Relaxed structures: Ni2GaAl

In Ni2GaAl, every Ga atom was replaced by Si, In or Tl. Each began in the structure of Ni2GaAl, and the atoms and the lattice relaxed within its symmetry.

Ni2SiAl (P4/mmm), held on the lattice of Ni2GaAl, spin-polarized, relaxed in PBE (VASP):
{"group": "P4/mmm", "cell": {"a": 4.091, "c": 2.928}, "sites": [["Al", "1b", 0, 0, 0.5], ["Ni", "2f", 0, 0.5, 0], ["Si", "1d", 0.5, 0.5, 0.5]]}
